Computed properties of Sc5C3N (P63mc)

Sc5C3N was derived from Al5C3N (P63mc) by replacing Al by Sc.

How was it computed?
VASP relaxed the cell in PBEsol, with PBE PAW potentials (C, N, Sc_sv), a 520 eV cutoff, Gaussian smearing of 0.02 eV. A copy was also relaxed with the machine-learned potential PET-OMat-S.

Computing times, on virtual CPUs of a shared server
Method | k-points | One run
PBEsol (VASP) | 7×7×1 | 6.3 min on 1 CPU
PET-OMat-S | n/a | under 1 s on 1 CPU
One run is the wall time to compute the 18-atom cell from scratch, at fixed geometry with those k-points, plus any analysis of its bands, orbitals and charges, which differs between methods.

The formation energy's elemental references include diamond-cubic C.

Where are the atoms?
data_Sc5C3N
_symmetry_space_group_name_H-M 'P63mc'
_symmetry_Int_Tables_number 186
_cell_length_a 3.718
_cell_length_b 3.718
_cell_length_c 22.944
_cell_angle_alpha 90
_cell_angle_beta 90
_cell_angle_gamma 120
loop_
_atom_site_label
_atom_site_fract_x
_atom_site_fract_y
_atom_site_fract_z
C1 0 0 0.2463
C2 0.3333 0.6667 0.3644
C3 0 0 0.007
N1 0.3333 0.6667 0.1391
Sc1 0 0 0.1543
Sc2 0.3333 0.6667 0.0493
Sc3 0.3333 0.6667 0.2508
Sc4 0.3333 0.6667 0.455
Sc5 0 0 0.3469

What does the calculation predict?
Property | Method and value
Formation energy (eV/atom) | PBEsol gives −0.660, PET-OMat-S gives −0.680
Volume per atom (Å³) | PBEsol gives 15.26, PET-OMat-S gives 15.66
Bulk modulus (GPa) | PET-OMat-S gives 118

It has no band gap in PBEsol.

What is known of its stability?
At 0 K, PET-OMat-S finds no imaginary vibration in a supercell of 72 atoms.